Relaxed structures: TiSi3C4

The amount of V in TiSi3C4 was varied, by putting it in place of one Ti atom (site 1 of 2) in cells of 64 and 32 atoms. In each cell the atoms and the lattice relaxed.

TiSi3C4 (P3m1), relaxed in HISS:
{"group": "P3m1", "cell": {"a": 3.109, "c": 20.604}, "sites": [["C", "1a", 0, 0, 0.0045], ["C", "1a", 0, 0, 0.2466], ["C", "1a", 0, 0, 0.488], ["C", "1a", 0, 0, 0.7625], ["C", "1b", "1/3", "2/3", 0.1252], ["C", "1b", "1/3", "2/3", 0.6251], ["C", "1c", "2/3", "1/3", 0.3671], ["C", "1c", "2/3", "1/3", 0.8831], ["Si", "1a", 0, 0, 0.0959], ["Si", "1a", 0, 0, 0.3381], ["Si", "1a", 0, 0, 0.8535], ["Si", "1b", "1/3", "2/3", 0.2169], ["Si", "1c", "2/3", "1/3", 0.4592], ["Si", "1c", "2/3", "1/3", 0.9748], ["Ti", "1a", 0, 0, 0.5881], ["Ti", "1b", "1/3", "2/3", 0.7235]]}

V substituting for Ti (site 1 of 2) in TiSi3C4 (P3m1), 12.5% V, spin-polarized, relaxed in r2SCAN:
{"group": "P3m1", "cell": {"a": 6.246, "c": 20.725}, "sites": [["C", "1a", 0, 0, 0.1251], ["C", "1a", 0, 0, 0.631], ["C", "1b", "1/3", "2/3", 0.0041], ["C", "1b", "1/3", "2/3", 0.2466], ["C", "1b", "1/3", "2/3", 0.4873], ["C", "1b", "1/3", "2/3", 0.7621], ["C", "1c", "2/3", "1/3", 0.3675], ["C", "1c", "2/3", "1/3", 0.8818], ["C", "3d", 0, 0.5, 0.125], ["C", "3d", 0.0012, 0.5006, 0.6252], ["C", "3d", 0.1665, 0.333, 0.3672], ["C", "3d", 0.1668, 0.3337, 0.8829], ["C", "3d", 0.3224, 0.1612, 0.762], ["C", "3d", 0.3327, 0.1663, 0.4884], ["C", "3d", 0.3335, 0.1668, 0.2465], ["C", "3d", 0.3338, 0.1669, 0.0042], ["Si", "1a", 0, 0, 0.217], ["Si", "1b", "1/3", "2/3", 0.0957], ["Si", "1b", "1/3", "2/3", 0.3382], ["Si", "1b", "1/3", "2/3", 0.8527], ["Si", "1c", "2/3", "1/3", 0.4601], ["Si", "1c", "2/3", "1/3", 0.9742], ["Si", "3d", 0.0001, 0.5, 0.2169], ["Si", "3d", 0.1666, 0.3332, 0.9746], ["Si", "3d", 0.1667, 0.3333, 0.4596], ["Si", "3d", 0.3315, 0.1658, 0.853], ["Si", "3d", 0.3333, 0.1667, 0.0958], ["Si", "3d", 0.3334, 0.1667, 0.3381], ["Ti", "1b", "1/3", "2/3", 0.5875], ["Ti", "3d", 0.0004, 0.5002, 0.7222], ["Ti", "3d", 0.332, 0.166, 0.5891], ["V", "1a", 0, 0, 0.7245]]}

V substituting for Ti (site 1 of 2) in TiSi3C4 (P3m1), 12.5% V, spin-polarized, relaxed in PBEsol:
{"group": "P3m1", "cell": {"a": 6.236, "c": 20.677}, "sites": [["C", "1a", 0, 0, 0.125], ["C", "1a", 0, 0, 0.6314], ["C", "1b", "1/3", "2/3", 0.0042], ["C", "1b", "1/3", "2/3", 0.2469], ["C", "1b", "1/3", "2/3", 0.4877], ["C", "1b", "1/3", "2/3", 0.7613], ["C", "1c", "2/3", "1/3", 0.368], ["C", "1c", "2/3", "1/3", 0.8814], ["C", "3d", 0.0008, 0.5004, 0.625], ["C", "3d", 0.1665, 0.333, 0.3677], ["C", "3d", 0.1668, 0.3336, 0.8825], ["C", "3d", 0.3219, 0.161, 0.7613], ["C", "3d", 0.3327, 0.1663, 0.489], ["C", "3d", 0.3335, 0.1667, 0.0038], ["C", "3d", 0.3336, 0.1668, 0.2467], ["C", "3d", 0.5001, 0.0002, 0.1251], ["Si", "1a", 0, 0, 0.2171], ["Si", "1b", "1/3", "2/3", 0.096], ["Si", "1b", "1/3", "2/3", 0.3388], ["Si", "1b", "1/3", "2/3", 0.8523], ["Si", "1c", "2/3", "1/3", 0.4609], ["Si", "1c", "2/3", "1/3", 0.9739], ["Si", "3d", 0.0003, 0.5001, 0.2171], ["Si", "3d", 0.1666, 0.3332, 0.4603], ["Si", "3d", 0.1669, 0.3338, 0.9744], ["Si", "3d", 0.3316, 0.1658, 0.8526], ["Si", "3d", 0.3333, 0.1666, 0.3387], ["Si", "3d", 0.3335, 0.1668, 0.0957], ["Ti", "1b", "1/3", "2/3", 0.5874], ["Ti", "3d", 0.0004, 0.5002, 0.7215], ["Ti", "3d", 0.3313, 0.1657, 0.5893], ["V", "1a", 0, 0, 0.7238]]}

V substituting for Ti (site 1 of 2) in TiSi3C4 (P3m1), 25% V, spin-polarized, relaxed in r2SCAN:
32
Lattice="3.1196 0 0 -1.5598 2.7016 0 0 0 41.388" pbc="T T T"
C 0 0 0.125
Si 0 0 2.024
C 0 1.801 2.631
Si 0 1.801 4.535
C 0 0 5.15
Si 0 0 7.05
C 1.56 0.901 7.652
Si 1.56 0.901 9.568
C 0 0 10.153
Ti 0 0 12.232
C 0 1.801 13.035
V 0 1.801 14.93
C 0 0 15.701
Si 0 0 17.596
C 1.56 0.901 18.21
Si 1.56 0.901 20.114
C 0 0 20.73
Si 0 0 22.629
C 0 1.801 23.235
Si 0 1.801 25.14
C 0 0 25.755
Si 0 0 27.655
C 1.56 0.901 28.256
Si 1.56 0.901 30.173
C 0 0 30.761
Ti 0 0 32.845
C 0 1.801 33.627
Ti 0 1.801 35.669
C 0 0 36.495
Si 0 0 38.377
C 1.56 0.901 38.993
Si 1.56 0.901 40.896

V substituting for Ti (site 1 of 2) in TiSi3C4 (P3m1), 25% V, spin-polarized, relaxed in PBEsol:
32
Lattice="3.1146 0 0 -1.5573 2.6973 0 0 0 41.2926" pbc="T T T"
C 0 0 0.123
Si 0 0 2.022
C 0 1.798 2.628
Si 0 1.798 4.532
C 0 0 5.147
Si 0 0 7.047
C 1.557 0.899 7.647
Si 1.557 0.899 9.563
C 0 0 10.146
Ti 0 0 12.212
C 0 1.798 13.008
V 0 1.798 14.882
C 0 0 15.645
Si 0 0 17.541
C 1.557 0.899 18.155
Si 1.557 0.899 20.058
C 0 0 20.674
Si 0 0 22.573
C 0 1.798 23.179
Si 0 1.798 25.083
C 0 0 25.698
Si 0 0 27.598
C 1.557 0.899 28.198
Si 1.557 0.899 30.114
C 0 0 30.7
Ti 0 0 32.772
C 0 1.798 33.545
Ti 0 1.798 35.575
C 0 0 36.398
Si 0 0 38.281
C 1.557 0.899 38.897
Si 1.557 0.899 40.8

V substituting for Ti (site 1 of 2) in TiSi3C4 (P3m1), 25% V, spin-polarized, relaxed in HISS:
32
Lattice="3.1008 0 0 -1.5504 2.6854 0 0 0 41.0771" pbc="T T T"
C 0 0 0.12
Si 0 0 2.009
C 0 1.79 2.608
Si 0 1.79 4.502
C 0 0 5.11
Si 0 0 7
C 1.55 0.895 7.595
Si 1.55 0.895 9.497
C 0 0 10.083
Ti 0 0 12.147
C 0 1.79 12.938
V 0 1.79 14.81
C 0 0 15.576
Si 0 0 17.465
C 1.55 0.895 18.07
Si 1.55 0.895 19.962
C 0 0 20.572
Si 0 0 22.461
C 0 1.79 23.061
Si 0 1.79 24.954
C 0 0 25.563
Si 0 0 27.452
C 1.55 0.895 28.047
Si 1.55 0.895 29.948
C 0 0 30.538
Ti 0 0 32.606
C 0 1.79 33.372
Ti 0 1.79 35.403
C 0 0 36.21
Si 0 0 38.088
C 1.55 0.895 38.695
Si 1.55 0.895 40.588
